Relaxed structures: YScCo4B4

In YScCo4B4, one Y atom in 4 was replaced by Zr, La or Hf. All runs used one cell of 40 atoms, in which the atoms and the lattice relaxed.

YScCo4B4 (P4/mmm), relaxed in PBE:
{"group": "P4/mmm", "cell": {"a": 3.515, "c": 8.949}, "sites": [["B", "2g", 0, 0, 0.3367], ["B", "2h", 0.5, 0.5, 0.112], ["Co", "4i", 0, 0.5, 0.2336], ["Sc", "1a", 0, 0, 0], ["Y", "1d", 0.5, 0.5, 0.5]]}

Zr substituting for Y in YScCo4B4 (P4/mmm), 1 in 4, relaxed in PBE:
{"group": "I4/mmm", "cell": {"a": 7.009, "c": 17.66}, "sites": [["B", "4e", 0, 0, 0.1923], ["B", "4e", 0, 0, 0.306], ["B", "8g", 0, 0.5, 0.1929], ["B", "16m", 0.2475, 0.2475, 0.4233], ["Co", "16n", 0, 0.2487, 0.3687], ["Co", "16n", 0, 0.2505, 0.1311], ["Sc", "8f", 0.25, 0.25, 0.25], ["Y", "2a", 0, 0, 0], ["Y", "4c", 0, 0.5, 0], ["Zr", "2b", 0, 0, 0.5]]}

La substituting for Y in YScCo4B4 (P4/mmm), 1 in 4, relaxed in PBE:
{"group": "I4/mmm", "cell": {"a": 7.045, "c": 18.127}, "sites": [["B", "4e", 0, 0, 0.1957], ["B", "4e", 0, 0, 0.3058], ["B", "8g", 0, 0.5, 0.1949], ["B", "16m", 0.248, 0.248, 0.0851], ["Co", "16n", 0, 0.2494, 0.135], ["Co", "16n", 0, 0.2512, 0.365], ["La", "2b", 0, 0, 0.5], ["Sc", "8f", 0.25, 0.25, 0.25], ["Y", "2a", 0, 0, 0], ["Y", "4c", 0, 0.5, 0]]}

Hf substituting for Y in YScCo4B4 (P4/mmm), 1 in 4, relaxed in PBE:
{"group": "I4/mmm", "cell": {"a": 7.007, "c": 17.599}, "sites": [["B", "4e", 0, 0, 0.1922], ["B", "4e", 0, 0, 0.3059], ["B", "8g", 0, 0.5, 0.1926], ["B", "16m", 0.2472, 0.2472, 0.4244], ["Co", "16n", 0, 0.2483, 0.3693], ["Co", "16n", 0, 0.2506, 0.1307], ["Hf", "2b", 0, 0, 0.5], ["Sc", "8f", 0.25, 0.25, 0.25], ["Y", "2a", 0, 0, 0], ["Y", "4c", 0, 0.5, 0]]}
